Crystal record: EuNdNi12P7 (P-6)

The starting structure is that of Nd2Fe12P7 (P-6), with the Nd on one of its sites replaced by Eu, and Fe replaced by Ni.

Method
VASP relaxed the atoms and the lattice in PBE+U, with PBE PAW potentials (P, Ni_pv, Nd_3, Eu), a 520 eV cutoff, Gaussian smearing of 0.1 eV, U = 6 eV on Eu f and 4×4×7 k-points along the computed cell's own vectors. The spins are collinear and spin–orbit coupling is left out, so no moment has an orbital part. An atom's moment is the part within a sphere round it, so the atoms' moments needn't add up to the cell's.

Computing times, on virtual CPUs of a shared Intel Xeon server
Method | k-points | Work | Runs | Total CPU time
PBE+U (VASP) | 4×4×7 | 1 cell of 21 atoms, relaxed | 3 | 17 h
A total includes any relaxation, mostly from another method's geometry, and further runs for band edges, spin states, other properties or references, whose cells and meshes can differ.

The 4f electrons of Nd are frozen in the core, as in Nd³⁺, so no computed moment includes theirs. By Hund's rules the free ion has 3.27 μB, from spin and orbit together, and a crystal's field can lower that. The PBE+U formation energy is against the pure elements, each relaxed by the same method, and has no fitted corrections. In a test on known compounds, such values lay typically 0.05 eV per atom from measured enthalpies, and over 0.18 in one case of ten. It doesn't show whether the crystal is stable against other compounds.

Structure
The crystal is hexagonal, P-6 (No. 174), with a = 9.102 Å, c = 3.726 Å. These and the sites are of the conventional cell, and the computed one has 21 atoms.

Element | Site | Position | Spin moment in PBE+U, without the 4f electrons of Nd (μB)
P | 3j | 0.4422, 0.0712, 0 | −0.01
P | 3k | 0.2300, 0.2671, 1/2 | 0.00
P | 1c | 1/3, 2/3, 0 | 0.00
Ni | 3j | 0.3900, 0.2926, 0 | 0.01
Ni | 3j | 0.1830, 0.3943, 0 | 0.01
Ni | 3k | 0.2842, 0.0442, 1/2 | 0.01
Ni | 3k | 0.1238, 0.5743, 1/2 | 0.01
Nd | 1a | 0, 0, 0 | 0.00
Eu | 1f | 2/3, 1/3, 1/2 | 6.64

Results
Property | Method and value
Net spin moment of the 21-atom cell, without the 4f electrons of Nd | PBE+U gives 7.11 μB
Formation energy | PBE+U gives −0.709 eV/atom
Volume | PBE+U gives 12.73 Å³ per atom

In PBE+U the state given has parallel spins, and no gap or one of under 0.1 eV. Its spins started with sizes of 1.5 μB on Ni and 7 μB on Eu. The crystal was first relaxed from a start with the spin of Eu opposed to those of the 3d metals, and one other pattern of signs was then tried at that geometry. That ended with much the same moments as the first. An order that wasn't tried may lie lower. The relaxation kept the symmetry of the atoms and their starting spins. Any distortions of under 0.02 Å were then averaged out.